Relaxed structures: LaFeSi

In LaFeSi, one Fe atom in 8 was replaced by Cr or Mn. All runs used one cell of 24 atoms, in which the atoms and the lattice relaxed.

Cr substituting for Fe in LaFeSi (P4/nmm), 1 in 8, spin-polarized, relaxed in PBE (Quantum ESPRESSO):
{"group": "I-4m2", "cell": {"a": 8.205, "c": 14.474}, "sites": [["Cr", "2a", 0, 0, 0], ["Fe", "2b", 0, 0, 0.5], ["Fe", "4f", 0, 0.5, 0.5022], ["Fe", "8g", 0.2472, 0.2472, 0], ["La", "8i", 0, 0.2448, 0.6559], ["La", "8i", 0, 0.2555, 0.1542], ["Si", "8i", 0, 0.2507, 0.4251], ["Si", "8i", 0, 0.2581, 0.9171]]}

Mn substituting for Fe in LaFeSi (P4/nmm), 1 in 8, spin-polarized, relaxed in PBE (Quantum ESPRESSO):
{"group": "I-4m2", "cell": {"a": 8.171, "c": 14.57}, "sites": [["Fe", "2b", 0, 0, 0.5], ["Fe", "4f", 0, 0.5, 0.502], ["Fe", "8g", 0.2466, 0.2466, 0], ["La", "8i", 0, 0.2461, 0.6549], ["La", "8i", 0, 0.2537, 0.1542], ["Mn", "2a", 0, 0, 0], ["Si", "8i", 0, 0.2512, 0.4252], ["Si", "8i", 0, 0.2555, 0.9181]]}
